Relaxed structures: PbFCl

One point defect at a time was put into strained PbFCl: Cl vacancy; F interstitial. The perfect cell has 24 atoms. Its lattice was held, and the atoms relaxed.

A neutral Cl vacancy in PbFCl (Pmmn), under -2% of biaxial strain in the (100) plane, 24-atom cell, spin-polarized, relaxed in PBEsol:
{"group": "Fmm2", "cell": {"a": 8.314, "b": 15.947, "c": 14.099}, "sites": [["Cl", "4a", 0, 0, 0.0744], ["Cl", "8c", 0, 0.2497, 0.5737], ["Cl", "16e", 0.2486, 0.1246, 0.4281], ["F", "8b", 0.25, 0.25, 0.2504], ["F", "8c", 0, 0.1236, 0.2494], ["F", "8c", 0, 0.1239, 0.7498], ["F", "8d", 0.2486, 0, 0.2532], ["Pb", "4a", 0, 0, 0.3525], ["Pb", "4a", 0, 0, 0.8562], ["Pb", "8c", 0, 0.2494, 0.3528], ["Pb", "16e", 0.2469, 0.1237, 0.6431]]}

A neutral F interstitial in PbFCl (Pmmn), under -2% of biaxial strain in the (100) plane, 24-atom cell, spin-polarized, relaxed in PBEsol:
{"group": "Fmm2", "cell": {"a": 8.314, "b": 15.947, "c": 14.099}, "sites": [["Cl", "8b", 0.25, 0.25, 0.3035], ["Cl", "8c", 0, 0.1273, 0.9523], ["Cl", "8c", 0, 0.1314, 0.4545], ["Cl", "8d", 0.2144, 0, 0.807], ["F", "4a", 0, 0, 0.1244], ["F", "4a", 0, 0, 0.3213], ["F", "4a", 0, 0, 0.6237], ["F", "8c", 0, 0.2484, 0.6248], ["F", "16e", 0.2499, 0.123, 0.1287], ["Pb", "8b", 0.25, 0.25, 0.0196], ["Pb", "8c", 0, 0.1267, 0.2291], ["Pb", "8c", 0, 0.128, 0.7286], ["Pb", "8d", 0.2486, 0, 0.5229]]}
